Relaxed structures: VFe5Co4

In VFe5Co4, every Fe atom was replaced by Cr, Mn, Ni or Ru. Each began in the structure of VFe5Co4, and the atoms and the lattice relaxed within its symmetry.

VRu5Co4 (P4/mmm), held on the lattice of VFe5Co4, spin-polarized, relaxed in PBEsol (VASP):
{"group": "P4/mmm", "cell": {"a": 2.826, "c": 13.825}, "sites": [["Co", "2h", 0.5, 0.5, 0.0985], ["Co", "2h", 0.5, 0.5, 0.2923], ["Ru", "1a", 0, 0, 0], ["Ru", "2g", 0, 0, 0.198], ["Ru", "2g", 0, 0, 0.3975], ["V", "1d", 0.5, 0.5, 0.5]]}
